Relaxed structures: TiAlTa2C4

One point defect at a time was put into TiAlTa2C4: Ti-on-Al antisite; Ta-on-Ti antisite; Ta vacancy (site 2 of 2). The perfect cell has 32 atoms. Its lattice was held, and the atoms relaxed.

TiAlTa2C4 (P2/m), relaxed in PBEsol:
{"group": "P2/m", "cell": {"a": 5.333, "b": 3.089, "c": 5.355, "beta": 109.83}, "sites": [["Al", "1g", 0.5, 0, 0.5], ["C", "2m", 0.2545, 0, 0.7513], ["C", "2n", 0.2547, 0.5, 0.253], ["Ta", "1a", 0, 0, 0], ["Ta", "1f", 0, 0.5, 0.5], ["Ti", "1e", 0.5, 0.5, 0]]}

TiAlTa2C4 (P2/m), relaxed in r2SCAN+rVV10:
{"group": "P2/m", "cell": {"a": 5.352, "b": 3.099, "c": 5.373, "beta": 109.82}, "sites": [["Al", "1g", 0.5, 0, 0.5], ["C", "2m", 0.2539, 0, 0.7507], ["C", "2n", 0.2543, 0.5, 0.2532], ["Ta", "1a", 0, 0, 0], ["Ta", "1f", 0, 0.5, 0.5], ["Ti", "1e", 0.5, 0.5, 0]]}

A neutral Ti-on-Al antisite in TiAlTa2C4 (P2/m), 32-atom cell, relaxed in r2SCAN:
{"group": "C2/m", "cell": {"a": 12.351, "b": 6.208, "c": 8.79, "beta": 90.25}, "sites": [["Al", "2b", 0, 0.5, 0], ["Al", "4i", 0.25, 0, 0.5001], ["C", "4i", 0.0009, 0.5, 0.7514], ["C", "4i", 0.0014, 0, 0.7506], ["C", "4i", 0.2485, 0, 0.7478], ["C", "4i", 0.2494, 0.5, 0.7479], ["C", "8j", 0.1237, 0.2519, 0.9992], ["C", "8j", 0.1269, 0.2508, 0.5004], ["Ta", "2c", 0, 0, 0.5], ["Ta", "2d", 0, 0.5, 0.5], ["Ta", "4i", 0.2482, 0.5, 0.0001], ["Ta", "8j", 0.1251, 0.2495, 0.2498], ["Ti", "2a", 0, 0, 0], ["Ti", "8j", 0.1249, 0.2492, 0.7505]]}

A neutral Ti-on-Al antisite in TiAlTa2C4 (P2/m), 32-atom cell, relaxed in PBEsol:
{"group": "C2/m", "cell": {"a": 12.286, "b": 6.178, "c": 8.746, "beta": 90.26}, "sites": [["Al", "2b", 0, 0.5, 0], ["Al", "4i", 0.25, 0, 0.5001], ["C", "4i", 0.0014, 0.5, 0.7517], ["C", "4i", 0.0018, 0, 0.7512], ["C", "4i", 0.2482, 0, 0.7479], ["C", "4i", 0.2489, 0.5, 0.748], ["C", "8j", 0.1234, 0.2514, 0.9988], ["C", "8j", 0.1271, 0.2507, 0.5008], ["Ta", "2c", 0, 0, 0.5], ["Ta", "2d", 0, 0.5, 0.5], ["Ta", "4i", 0.2487, 0.5, 0], ["Ta", "8j", 0.125, 0.2496, 0.2498], ["Ti", "2a", 0, 0, 0], ["Ti", "8j", 0.1249, 0.2492, 0.7505]]}

A neutral Ti-on-Al antisite in TiAlTa2C4 (P2/m), 32-atom cell, relaxed in r2SCAN+rVV10:
{"group": "C2/m", "cell": {"a": 12.33, "b": 6.198, "c": 8.776, "beta": 90.24}, "sites": [["Al", "2b", 0, 0.5, 0], ["Al", "4i", 0.25, 0, 0.5001], ["C", "4i", 0.001, 0.5, 0.7515], ["C", "4i", 0.0015, 0, 0.7506], ["C", "4i", 0.2484, 0, 0.7476], ["C", "4i", 0.2493, 0.5, 0.7478], ["C", "8j", 0.1236, 0.2518, 0.9991], ["C", "8j", 0.127, 0.2508, 0.5005], ["Ta", "2c", 0, 0, 0.5], ["Ta", "2d", 0, 0.5, 0.5], ["Ta", "4i", 0.2483, 0.5, 0.0001], ["Ta", "8j", 0.1251, 0.2495, 0.2497], ["Ti", "2a", 0, 0, 0], ["Ti", "8j", 0.1249, 0.2492, 0.7506]]}

A neutral Ta-on-Ti antisite in TiAlTa2C4 (P2/m), 32-atom cell, relaxed in r2SCAN:
{"group": "C2/m", "cell": {"a": 12.351, "b": 6.208, "c": 8.79, "beta": 90.25}, "sites": [["Al", "8j", 0.1257, 0.2517, 0.7477], ["C", "4i", 0.0018, 0.5, 0.7504], ["C", "4i", 0.0023, 0, 0.7499], ["C", "4i", 0.2476, 0, 0.7497], ["C", "4i", 0.2482, 0.5, 0.7491], ["C", "8j", 0.1244, 0.2515, 0.998], ["C", "8j", 0.1262, 0.2502, 0.502], ["Ta", "2a", 0, 0, 0], ["Ta", "2c", 0, 0, 0.5], ["Ta", "2d", 0, 0.5, 0.5], ["Ta", "4i", 0.2482, 0.5, 0.9997], ["Ta", "8j", 0.1259, 0.251, 0.2521], ["Ti", "2b", 0, 0.5, 0], ["Ti", "4i", 0.2498, 0.5, 0.5]]}

A neutral Ta-on-Ti antisite in TiAlTa2C4 (P2/m), 32-atom cell, relaxed in PBEsol:
{"group": "C2/m", "cell": {"a": 12.286, "b": 6.178, "c": 8.746, "beta": 90.26}, "sites": [["Al", "8j", 0.1257, 0.2516, 0.7478], ["C", "4i", 0.0019, 0.5, 0.7509], ["C", "4i", 0.0024, 0, 0.7498], ["C", "4i", 0.2474, 0, 0.7492], ["C", "4i", 0.2481, 0.5, 0.7488], ["C", "8j", 0.1242, 0.2519, 0.9979], ["C", "8j", 0.1265, 0.2502, 0.502], ["Ta", "2a", 0, 0, 0], ["Ta", "2c", 0, 0, 0.5], ["Ta", "2d", 0, 0.5, 0.5], ["Ta", "4i", 0.2485, 0.5, 0.9997], ["Ta", "8j", 0.1258, 0.251, 0.2518], ["Ti", "2b", 0, 0.5, 0], ["Ti", "4i", 0.2498, 0.5, 0.5001]]}

A neutral Ta-on-Ti antisite in TiAlTa2C4 (P2/m), 32-atom cell, relaxed in r2SCAN+rVV10:
{"group": "C2/m", "cell": {"a": 12.33, "b": 6.198, "c": 8.776, "beta": 90.24}, "sites": [["Al", "8j", 0.1257, 0.2517, 0.7477], ["C", "4i", 0.0018, 0.5, 0.7505], ["C", "4i", 0.0024, 0, 0.7499], ["C", "4i", 0.2475, 0, 0.7496], ["C", "4i", 0.2481, 0.5, 0.7491], ["C", "8j", 0.1243, 0.2516, 0.9979], ["C", "8j", 0.1262, 0.2502, 0.502], ["Ta", "2a", 0, 0, 0], ["Ta", "2c", 0, 0, 0.5], ["Ta", "2d", 0, 0.5, 0.5], ["Ta", "4i", 0.2482, 0.5, 0.9997], ["Ta", "8j", 0.1259, 0.251, 0.252], ["Ti", "2b", 0, 0.5, 0], ["Ti", "4i", 0.2497, 0.5, 0.5]]}

A neutral Ta vacancy (site 2 of 2) in TiAlTa2C4 (P2/m), 32-atom cell, relaxed in r2SCAN:
{"group": "C2/m", "cell": {"a": 12.351, "b": 6.208, "c": 8.79, "beta": 90.25}, "sites": [["Al", "8j", 0.1228, 0.2455, 0.7406], ["C", "4i", 0, 0, 0.7595], ["C", "4i", 0.0019, 0.5, 0.7488], ["C", "4i", 0.246, 0, 0.7507], ["C", "4i", 0.2487, 0, 0.2522], ["C", "8j", 0.1242, 0.2523, 0.9989], ["C", "8j", 0.1291, 0.2606, 0.4986], ["Ta", "2d", 0, 0.5, 0.5], ["Ta", "4i", 0.2486, 0.5, 0.0041], ["Ta", "8j", 0.1212, 0.2427, 0.2579], ["Ti", "2a", 0, 0, 0], ["Ti", "2b", 0, 0.5, 0], ["Ti", "4i", 0.2431, 0, 0.5032]]}

A neutral Ta vacancy (site 2 of 2) in TiAlTa2C4 (P2/m), 32-atom cell, relaxed in PBEsol:
{"group": "C2/m", "cell": {"a": 12.286, "b": 6.178, "c": 8.746, "beta": 90.26}, "sites": [["Al", "8j", 0.1227, 0.2455, 0.7416], ["C", "4i", 0.0005, 0, 0.759], ["C", "4i", 0.0017, 0.5, 0.7498], ["C", "4i", 0.247, 0, 0.7503], ["C", "4i", 0.2498, 0, 0.2522], ["C", "8j", 0.1237, 0.2513, 0.9985], ["C", "8j", 0.1287, 0.2585, 0.499], ["Ta", "2d", 0, 0.5, 0.5], ["Ta", "4i", 0.2489, 0.5, 0.0028], ["Ta", "8j", 0.1218, 0.2442, 0.2567], ["Ti", "2a", 0, 0, 0], ["Ti", "2b", 0, 0.5, 0], ["Ti", "4i", 0.2433, 0, 0.5027]]}

A neutral Ta vacancy (site 2 of 2) in TiAlTa2C4 (P2/m), 32-atom cell, relaxed in r2SCAN+rVV10:
{"group": "C2/m", "cell": {"a": 12.33, "b": 6.198, "c": 8.776, "beta": 90.24}, "sites": [["Al", "8j", 0.1228, 0.2455, 0.7408], ["C", "4i", 0.0002, 0, 0.7592], ["C", "4i", 0.002, 0.5, 0.749], ["C", "4i", 0.2461, 0, 0.7506], ["C", "4i", 0.249, 0, 0.2522], ["C", "8j", 0.1241, 0.2521, 0.9988], ["C", "8j", 0.1289, 0.2601, 0.4987], ["Ta", "2d", 0, 0.5, 0.5], ["Ta", "4i", 0.2487, 0.5, 0.0039], ["Ta", "8j", 0.1213, 0.2429, 0.2577], ["Ti", "2a", 0, 0, 0], ["Ti", "2b", 0, 0.5, 0], ["Ti", "4i", 0.2432, 0, 0.5031]]}
